Relaxed structures: Mg4ZnS2Se3

In Mg4ZnS2Se3, a fraction x of the Se atoms was replaced by Te. Every composition used one cell of 10 atoms with 3 of these sites, and the atoms and the lattice relaxed.

Mg4ZnS2Se3 (Imm2), relaxed in BEEF-vdW (VASP):
{"group": "Imm2", "cell": {"a": 4.131, "b": 20.647, "c": 5.832}, "sites": [["Mg", "4d", 0, 0.1939, 0.9927], ["Mg", "4d", 0, 0.4021, 0.0145], ["S", "4d", 0, 0.0953, 0.7513], ["Se", "2b", 0, 0.5, 0.7346], ["Se", "4d", 0, 0.3005, 0.7557], ["Zn", "2a", 0, 0, 0.9871]]}

Mg4ZnS2TeSe2 (Cm), relaxed in PBEsol (our DFT code):
{"group": "Cm", "cell": {"a": 21.672, "b": 4.141, "c": 5.785, "beta": 105.3}, "sites": [["Mg", "2a", 0.0894, 0.5, 0.6093], ["Mg", "2a", 0.1933, 0, 0.1492], ["Mg", "2a", 0.3142, 0.5, 0.8174], ["Mg", "2a", 0.403, 0, 0.4238], ["S", "2a", 0.0898, 0, 0.8426], ["S", "2a", 0.4091, 0.5, 0.6627], ["Se", "2a", 0.3045, 0, 0.0638], ["Se", "2a", 0.4969, 0, 0.2256], ["Te", "2a", 0.2001, 0.5, 0.4624], ["Zn", "2a", 0.4997, 0.5, 0.9932]]}

Mg4ZnS2TeSe2 (Cm), relaxed in BEEF-vdW (VASP):
{"group": "Cm", "cell": {"a": 21.918, "b": 4.201, "c": 5.89, "beta": 105.46}, "sites": [["Mg", "2a", 0.0904, 0.5, 0.6115], ["Mg", "2a", 0.1937, 0, 0.1507], ["Mg", "2a", 0.3137, 0.5, 0.817], ["Mg", "2a", 0.4022, 0, 0.4241], ["S", "2a", 0.0912, 0, 0.8415], ["S", "2a", 0.4075, 0.5, 0.6597], ["Se", "2a", 0.3045, 0, 0.0612], ["Se", "2a", 0.497, 0, 0.2323], ["Te", "2a", 0.2, 0.5, 0.459], ["Zn", "2a", 0.4997, 0.5, 0.9931]]}

Mg4ZnS2Te2Se (Cm), relaxed in r2SCAN (our DFT code):
{"group": "Cm", "cell": {"a": 21.853, "b": 4.237, "c": 5.964, "beta": 105.64}, "sites": [["Mg", "2a", 0.1045, 0.5, 0.573], ["Mg", "2a", 0.1861, 0, 0.1732], ["Mg", "2a", 0.3064, 0.5, 0.839], ["Mg", "2a", 0.4032, 0, 0.373], ["S", "2a", 0.0952, 0, 0.3447], ["S", "2a", 0.4061, 0.5, 0.1578], ["Se", "2a", 0.1983, 0.5, 0.9425], ["Te", "2a", 0.003, 0.5, 0.7747], ["Te", "2a", 0.2968, 0, 0.5388], ["Zn", "2a", 0.0003, 0, 0.0332]]}

Mg4ZnS2Te2Se (Cm), relaxed in PBEsol (our DFT code):
{"group": "Cm", "cell": {"a": 21.744, "b": 4.223, "c": 5.943, "beta": 105.63}, "sites": [["Mg", "2a", 0.1046, 0.5, 0.5724], ["Mg", "2a", 0.1852, 0, 0.1712], ["Mg", "2a", 0.3071, 0.5, 0.8394], ["Mg", "2a", 0.4034, 0, 0.3741], ["S", "2a", 0.0944, 0, 0.3442], ["S", "2a", 0.4068, 0.5, 0.1589], ["Se", "2a", 0.1986, 0.5, 0.942], ["Te", "2a", 0.0033, 0.5, 0.7772], ["Te", "2a", 0.2963, 0, 0.537], ["Zn", "2a", 0.0003, 0, 0.0334]]}

Mg4ZnS2Te2Se (Cm), relaxed in BEEF-vdW (VASP):
{"group": "Cm", "cell": {"a": 22.094, "b": 4.277, "c": 6.032, "beta": 105.68}, "sites": [["Mg", "2a", 0.1052, 0.5, 0.5734], ["Mg", "2a", 0.1861, 0, 0.1749], ["Mg", "2a", 0.3063, 0.5, 0.8391], ["Mg", "2a", 0.4025, 0, 0.3717], ["S", "2a", 0.096, 0, 0.3466], ["S", "2a", 0.4053, 0.5, 0.158], ["Se", "2a", 0.1984, 0.5, 0.9438], ["Te", "2a", 0.003, 0.5, 0.7704], ["Te", "2a", 0.2969, 0, 0.5399], ["Zn", "2a", 0.0003, 0, 0.0321]]}

Mg4ZnS2Te3 (Imm2), relaxed in PBEsol (our DFT code):
{"group": "Imm2", "cell": {"a": 4.287, "b": 21.417, "c": 6.005}, "sites": [["Mg", "4d", 0, 0.185, 0.9799], ["Mg", "4d", 0, 0.4035, 0.0364], ["S", "4d", 0, 0.0903, 0.7483], ["Te", "2b", 0, 0.5, 0.7254], ["Te", "4d", 0, 0.3003, 0.7614], ["Zn", "2a", 0, 0, 0.9725]]}

Mg4ZnS2Te3 (Imm2), relaxed in BEEF-vdW (VASP):
{"group": "Imm2", "cell": {"a": 4.345, "b": 21.724, "c": 6.11}, "sites": [["Mg", "4d", 0, 0.1858, 0.0209], ["Mg", "4d", 0, 0.4027, 0.963], ["S", "4d", 0, 0.0919, 0.2524], ["Te", "2b", 0, 0.5, 0.2682], ["Te", "4d", 0, 0.3006, 0.2414], ["Zn", "2a", 0, 0, 0.0266]]}
